SrSm2Al2O7 (I4/mmm)

The starting structure is a calculated one from the Open Quantum Materials Database.

How was it computed?
PBEsol: plane-wave DFT (our DFT code), gave the structure
MACE-MPA-0: machine-learned potential, relaxed for itself

Computing times, on virtual CPUs of a shared AMD EPYC server
Method | k-points | One run
PBEsol (our DFT code) | 7×7×7 | 33 s on 2 CPUs
r2SCAN (VASP) | 7×7×7 | not given
HSE06 (our DFT code) | 3×3×3 | 55 s on 6 CPUs
HSE12s (our DFT code) | 3×3×3 | 64 s on 4 CPUs
HSE06 (VASP) | 3×3×3 | not given
HSE12s (VASP) | 4×4×4 | not given
MACE-MPA-0 | n/a | under 1 s on 1 CPU
One run is the wall time to compute the 12-atom cell from scratch, at fixed geometry with those k-points, plus any analysis of its bands, orbitals and charges, which differs between methods. Semilocal runs correct the energies, forces and stresses of HSE06 (our DFT code), HSE12s (our DFT code) and HSE06 (VASP) for a coarse k-mesh, and a single run's time leaves them out.

PBEsol often misses the gap of magnetic compounds like this one. PBEsol: Without U the 4f levels lie too near the Fermi level. Bulk SrSm2Al2O7 was computed with parallel spins. At its relaxed geometry under PBEsol, the lower of two antiparallel starts ends about 40 meV per magnetic atom higher, and no other order was tried.

Where are the atoms?
data_SrSm2Al2O7
_symmetry_space_group_name_H-M 'I4/mmm'
_symmetry_Int_Tables_number 139
_cell_length_a 3.707
_cell_length_b 3.707
_cell_length_c 19.724
_cell_angle_alpha 90
_cell_angle_beta 90
_cell_angle_gamma 90
loop_
_atom_site_label
_atom_site_fract_x
_atom_site_fract_y
_atom_site_fract_z
O1 0 0 0.5
O2 0 0 0.298
O3 0 0.5 0.1033
Al1 0 0 0.4053
Sr1 0 0 0
Sm1 0 0 0.182

What does the calculation predict?
Property | PBEsol | MACE-MPA-0
Formation energy (eV/atom) | −3.155 | −3.363
Bulk modulus (GPa) | 176 | 174
Shear modulus (GPa) | 100 | 104

What has been measured?
The measured lattice constant a is 3.7159 Å (quoted by Sparks, 2010; one of 2 reports), while PBEsol gives 3.707 Å. The measured lattice constant c is 19.876 Å (quoted by Sparks, 2010; one of 2 reports), while PBEsol gives 19.724 Å. The measured Young's modulus is 252.3 GPa (Wan et al., 2010), while PBEsol gives 253 GPa. The measured bulk modulus is 159.8 GPa (quoted by Feng et al., 2012), while PBEsol gives 176 GPa.

What is known of its stability?
At 0 K, PBEsol finds no imaginary vibration at the zone centre, though MACE-MPA-0 finds it unstable, with imaginary vibration in a supercell of 48 atoms (down to 59i cm⁻¹).